Crystal record: B4Al2N3P3 (C222)

This crystal was derived from Ga4Al2N3P3 (C222; itself made from GaP by substitution) by replacing Ga by B.

Method
Our DFT code relaxed the cell in r2SCAN, with our DFT code's soft PAW datasets, plane waves to 500 eV, Gaussian smearing of 0.1 eV. That geometry also served for the hybrid HSE06 (our DFT code). A copy was also relaxed with PBEsol (our DFT code).

Computing times, on virtual CPUs of a shared AMD EPYC server
Method | k-points | One run
r2SCAN (our DFT code) | 6×6×6 | 50 s on 1 CPU
r2SCAN (VASP) | 6×6×6 | not given
PBEsol (our DFT code) | 6×6×6 | 30 s on 1 CPU
HSE06 (our DFT code) | 4×4×3 | 43 s on 1 CPU
One run is the wall time to compute the 12-atom cell from scratch, at fixed geometry with those k-points, plus any analysis of its bands, orbitals and charges, which differs between methods.

The formation energy's elemental references include orthorhombic P.

Structure
The crystal is orthorhombic (C222). Its primitive cell in POSCAR format:
B4Al2N3P3
1.0
2.1832 -6.7552 0
2.1832 6.7552 0
0 0 4.2843
N Al P B
3 2 3 4
Direct
0.6429 0.3571 0
0 0 0
0.3571 0.6429 0
0 0.5 0.8161
0.5 0 0.1839
0.1506 0.8494 0.5
0.5 0.5 0.5
0.8494 0.1506 0.5
0.6709 0.8203 0.7939
0.3291 0.1797 0.7939
0.1797 0.3291 0.2061
0.8203 0.6709 0.2061

Stability
At 0 K, r2SCAN finds no imaginary vibration at the zone centre.

Properties
Band gap (eV): r2SCAN gives 0.00, HSE06 gives 0.21, PBEsol gives 0.00
Formation energy (eV/atom): r2SCAN gives −0.303, PBEsol gives −0.300
Volume per atom (Å³): r2SCAN gives 10.53, PBEsol gives 10.40
Bulk modulus (GPa): PBEsol gives 181

It has no band gap in r2SCAN.